Sr2IrGa (R3m)

This crystal was derived from Sr2RuGa (R3m) by replacing Ru by Ir.

Method
Our DFT code relaxed the cell in r2SCAN, with our DFT code's soft PAW datasets, plane waves to 500 eV, Gaussian smearing of 0.1 eV. A copy was also relaxed with the hybrid HSE06 (our DFT code).

Computing times, on virtual CPUs of a shared AMD EPYC server
Method | k-points | One run
r2SCAN (our DFT code) | 10×10×10 | 1.9 min on 1 CPU
r2SCAN+SOC (our DFT code) | 10×10×10 | 2.3 min on 2 CPUs
HSE06 (our DFT code) | 8×8×8 | 82 s on 6 CPUs
One run is the wall time to compute the 4-atom cell from scratch, at fixed geometry with those k-points, plus any analysis of its bands, orbitals and charges, which differs between methods.

The plasma energy is the unscreened one, from the bands' slopes on the Fermi surface, which was sampled on a fine grid of its own, and not on the k-mesh. It is not the plasmon's energy, which is shifted by transitions between bands. Among metals that have been measured, Drude fits to optical data mostly come within 10% of such values for simple and noble metals. They are up to about 40% lower for transition metals and their compounds, and lower still for strongly correlated ones. The mean over directions is a root mean square. Spin-orbit coupling can matter with Ir: in tests on metals with 5d elements, it lowered the plasma energy by 5% typically and 17% at most. The resistivity is only the part that phonons cause in a perfect, ordered crystal, by the Boltzmann equation with harmonic phonons and no thermal expansion. In tests, half of 74 compounds measured 1.1 to 2 times r2SCAN's value, or 1.2 to 2.1 times PBEsol's, in part from their defects. A quarter measured more, carbides often several times as much, and a few about a third less than was computed. Spin-orbit coupling is left out, and can matter with Ir: in tests with Ta, W, Re, Ir and Pt, leaving it out put the resistivity 4 to 36% low. The mean over directions is the inverse of the mean conductivity, and is near a polycrystal's value. HSE06 tends to make a metal's bands too wide and its moments too large, so a GGA is often nearer to measurement.

Structure
The crystal is trigonal (R3m). Its primitive cell in extended XYZ format, in Å:
4
Lattice="-4.3064 0 0 2.1532 -3.7294 0 2.1532 1.2431 8.2134" pbc="T T T"
Ga 0 0 6.116
Sr 0 -2.486 8.197
Sr 0 -2.486 4.036
Ir 2.153 -1.243 6.121

Properties
Method | Formation energy (eV/atom) | Volume per atom (Å³) | Resistivity from phonons at 300 K (mean over directions), in μΩ cm | Drude plasma energy (mean over directions), in eV
r2SCAN | −0.508 | 32.98 | 27.0 | 3.33
HSE06 | −0.465 | 33.04 | n/a | n/a

It has no band gap in r2SCAN. It has none in HSE06 either. GAM in the program VASP disagrees on the formation energy, giving −0.147 eV/atom.

Stability
At 0 K, r2SCAN finds no imaginary vibration in a supercell of 256 atoms.